Relaxed structures: Fe6PtNi

In Fe6PtNi, every Pt atom was replaced by Co or Pd. Each began in the structure of Fe6PtNi, and the atoms and the lattice relaxed within its symmetry.

Fe6CoNi (P4/mmm), spin-polarized, relaxed in PBEsol (VASP):
{"group": "P4/mmm", "cell": {"a": 3.975, "c": 5.577}, "sites": [["Co", "1a", 0, 0, 0], ["Fe", "1c", 0.5, 0.5, 0], ["Fe", "1d", 0.5, 0.5, 0.5], ["Fe", "4i", 0, 0.5, 0.2477], ["Ni", "1b", 0, 0, 0.5]]}

Fe6CoNi (P4/mmm), held on the lattice of Fe6PtNi, spin-polarized, relaxed in PBEsol (VASP):
{"group": "P4/mmm", "cell": {"a": 3.897, "c": 6.214}, "sites": [["Co", "1a", 0, 0, 0], ["Fe", "1c", 0.5, 0.5, 0], ["Fe", "1d", 0.5, 0.5, 0.5], ["Fe", "4i", 0, 0.5, 0.2468], ["Ni", "1b", 0, 0, 0.5]]}
